Computed properties of VCo2Ga3 (P4/mmm)

The starting structure is a calculated one from the Alexandria database (agm005782382).

The DFT code relaxed the cell in PBEsol, with the DFT code's soft PAW datasets, plane waves to 420 eV, Gaussian smearing of 0.1 eV. That geometry also served for the hybrid HSE06. A copy was also relaxed with the machine-learned potential PET-OMat-S and r2SCAN.

Computing times, on virtual CPUs of a shared AMD EPYC server
Method | k-points | One run
PBEsol | 14×14×4 | 33 s on 1 CPU
r2SCAN | 14×14×4 | 32 s on 1 CPU
HSE06 | 13×13×4 | 42 s on 6 CPUs
PET-OMat-S | n/a | under 1 s on 1 CPU
One run is the wall time to compute the 6-atom cell from scratch, at fixed geometry with those k-points, plus any analysis of its bands, orbitals and charges, which differs between methods.

The properties listed below are for a state with no moment on Co. HSE06 tends to make a metal's bands too wide and its moments too large, so a GGA is often nearer to measurement. The density of states is a broadened average over interpolated bands, and can be 20% or more from the value at the Fermi level itself.

Property | PBEsol | HSE06 | PET-OMat-S | r2SCAN
Formation energy (eV/atom) | −0.278 | n/a | −0.223 | −0.183
Volume per atom (Å³) | 12.17 | n/a | 12.72 | 12.28
Bulk modulus (GPa) | 185 | n/a | 157 | 185
Density of states at E_F (states/eV per atom) | 0.63 | 0.27 | n/a | 0.55
Shear modulus (GPa) | 81 | n/a | 66 | 87
Debye temperature from elasticity (K) | 444 | n/a | 404 | 461
Highest phonon at Γ (cm⁻¹) | 279 | n/a | 264 | 282

It has no band gap in PBEsol, and the states at the Fermi level are mainly Co d and V d. It has none in HSE06 either.

At 0 K, PBEsol finds no imaginary vibration at the zone centre.

{"space_group": "P4/mmm (No. 123)", "abc_angstrom": [2.784, 2.784, 9.419], "angles": [90, 90, 90], "sites": [["V", "1a", 0, 0, 0], ["Co", "2g", 0, 0, 0.3454], ["Ga", "1d", 0.5, 0.5, 0.5], ["Ga", "2h", 0.5, 0.5, 0.1896]]}